Relaxed structures: LaAuGa6

In LaAuGa6, a fraction x of the Ga atoms was replaced by Al. Every composition used one cell of 8 atoms with 6 of these sites, and the atoms and the lattice relaxed.

LaAuAlGa5 (P4mm), relaxed in PBEsol (GPAW):
{"group": "P4mm", "cell": {"a": 4.508, "c": 7.757}, "sites": [["Al", "1b", 0.5, 0.5, 0.1574], ["Au", "1a", 0, 0, 0.502], ["Ga", "1b", 0.5, 0.5, 0.8422], ["Ga", "2c", 0, 0.5, 0.3228], ["Ga", "2c", 0, 0.5, 0.6768], ["La", "1a", 0, 0, 0.999]]}

LaAuAl3Ga3 (P4mm), relaxed in PBEsol (GPAW):
{"group": "P4mm", "cell": {"a": 4.45, "c": 7.928}, "sites": [["Al", "1b", 0.5, 0.5, 0.1562], ["Al", "2c", 0, 0.5, 0.672], ["Au", "1a", 0, 0, 0.5079], ["Ga", "1b", 0.5, 0.5, 0.8476], ["Ga", "2c", 0, 0.5, 0.3208], ["La", "1a", 0, 0, 0.0028]]}

LaAuAl5Ga (P4mm), relaxed in PBEsol (GPAW):
{"group": "P4mm", "cell": {"a": 4.378, "c": 8.17}, "sites": [["Al", "1b", 0.5, 0.5, 0.1481], ["Al", "2c", 0, 0.5, 0.3263], ["Al", "2c", 0, 0.5, 0.6744], ["Au", "1a", 0, 0, 0.5026], ["Ga", "1b", 0.5, 0.5, 0.848], ["La", "1a", 0, 0, 0.9998]]}

LaAuAl6 (P4/mmm), relaxed in PBEsol (GPAW):
{"group": "P4/mmm", "cell": {"a": 4.386, "c": 8.258}, "sites": [["Al", "2h", 0.5, 0.5, 0.151], ["Al", "4i", 0, 0.5, 0.3274], ["Au", "1b", 0, 0, 0.5], ["La", "1a", 0, 0, 0]]}
